Relaxed structures: RuPtNiAl3

One point defect at a time was put into RuPtNiAl3: Ni vacancy; Pt vacancy; Ni-on-Pt antisite. The perfect cell has 24 atoms. Its lattice was held, and the atoms relaxed.

A neutral Ni vacancy in RuPtNiAl3 (P4mm), 24-atom cell, relaxed in r2SCAN:
{"group": "I4mm", "cell": {"a": 6.062, "c": 17.151}, "sites": [["Al", "8c", 0.2449, 0.2449, 0.0913], ["Al", "8c", 0.2451, 0.2451, 0.2482], ["Al", "8c", 0.2482, 0.2482, 0.9102], ["Ni", "2a", 0, 0, 0.6657], ["Ni", "4b", 0, 0.5, 0.1658], ["Pt", "2a", 0, 0, 0.0021], ["Pt", "2a", 0, 0, 0.5069], ["Pt", "4b", 0, 0.5, 0.004], ["Ru", "2a", 0, 0, 0.3341], ["Ru", "2a", 0, 0, 0.8275], ["Ru", "4b", 0, 0.5, 0.3296]]}

A neutral Ni vacancy in RuPtNiAl3 (P4mm), 24-atom cell, relaxed in PBEsol:
{"group": "I4mm", "cell": {"a": 6.055, "c": 17.107}, "sites": [["Al", "8c", 0.2447, 0.2447, 0.0914], ["Al", "8c", 0.2449, 0.2449, 0.2481], ["Al", "8c", 0.2482, 0.2482, 0.9104], ["Ni", "2a", 0, 0, 0.6656], ["Ni", "4b", 0, 0.5, 0.1659], ["Pt", "2a", 0, 0, 0.0017], ["Pt", "2a", 0, 0, 0.5068], ["Pt", "4b", 0, 0.5, 0.004], ["Ru", "2a", 0, 0, 0.3342], ["Ru", "2a", 0, 0, 0.8275], ["Ru", "4b", 0, 0.5, 0.3296]]}

A neutral Pt vacancy in RuPtNiAl3 (P4mm), 24-atom cell, relaxed in r2SCAN:
{"group": "I4mm", "cell": {"a": 6.062, "c": 17.151}, "sites": [["Al", "8c", 0.2409, 0.2409, 0.0878], ["Al", "8c", 0.2443, 0.2443, 0.9123], ["Al", "8c", 0.2479, 0.2479, 0.2492], ["Ni", "2a", 0, 0, 0.1689], ["Ni", "2a", 0, 0, 0.6638], ["Ni", "4b", 0, 0.5, 0.1655], ["Pt", "2a", 0, 0, 0.5055], ["Pt", "4b", 0, 0.5, 0.0036], ["Ru", "2a", 0, 0, 0.3333], ["Ru", "2a", 0, 0, 0.8273], ["Ru", "4b", 0, 0.5, 0.3308]]}

A neutral Pt vacancy in RuPtNiAl3 (P4mm), 24-atom cell, relaxed in PBEsol:
{"group": "I4mm", "cell": {"a": 6.055, "c": 17.107}, "sites": [["Al", "8c", 0.2405, 0.2405, 0.0877], ["Al", "8c", 0.2437, 0.2437, 0.9126], ["Al", "8c", 0.2478, 0.2478, 0.2491], ["Ni", "2a", 0, 0, 0.1693], ["Ni", "2a", 0, 0, 0.6637], ["Ni", "4b", 0, 0.5, 0.1654], ["Pt", "2a", 0, 0, 0.5054], ["Pt", "4b", 0, 0.5, 0.0035], ["Ru", "2a", 0, 0, 0.3336], ["Ru", "2a", 0, 0, 0.8269], ["Ru", "4b", 0, 0.5, 0.3309]]}

A neutral Ni-on-Pt antisite in RuPtNiAl3 (P4mm), 24-atom cell, relaxed in r2SCAN:
{"group": "I4mm", "cell": {"a": 6.062, "c": 17.151}, "sites": [["Al", "8c", 0.2451, 0.2451, 0.0888], ["Al", "8c", 0.2467, 0.2467, 0.9119], ["Al", "8c", 0.25, 0.25, 0.2491], ["Ni", "2a", 0, 0, 0.0039], ["Ni", "2a", 0, 0, 0.165], ["Ni", "2a", 0, 0, 0.6648], ["Ni", "4b", 0, 0.5, 0.1657], ["Pt", "2a", 0, 0, 0.5046], ["Pt", "4b", 0, 0.5, 0.0039], ["Ru", "2a", 0, 0, 0.3315], ["Ru", "2a", 0, 0, 0.831], ["Ru", "4b", 0, 0.5, 0.3306]]}

A neutral Ni-on-Pt antisite in RuPtNiAl3 (P4mm), 24-atom cell, relaxed in PBEsol:
{"group": "I4mm", "cell": {"a": 6.055, "c": 17.107}, "sites": [["Al", "8c", 0.245, 0.245, 0.0888], ["Al", "8c", 0.2465, 0.2465, 0.912], ["Al", "8c", 0.2499, 0.2499, 0.249], ["Ni", "2a", 0, 0, 0.0038], ["Ni", "2a", 0, 0, 0.1652], ["Ni", "2a", 0, 0, 0.6648], ["Ni", "4b", 0, 0.5, 0.1657], ["Pt", "2a", 0, 0, 0.5045], ["Pt", "4b", 0, 0.5, 0.0037], ["Ru", "2a", 0, 0, 0.3316], ["Ru", "2a", 0, 0, 0.8308], ["Ru", "4b", 0, 0.5, 0.3306]]}
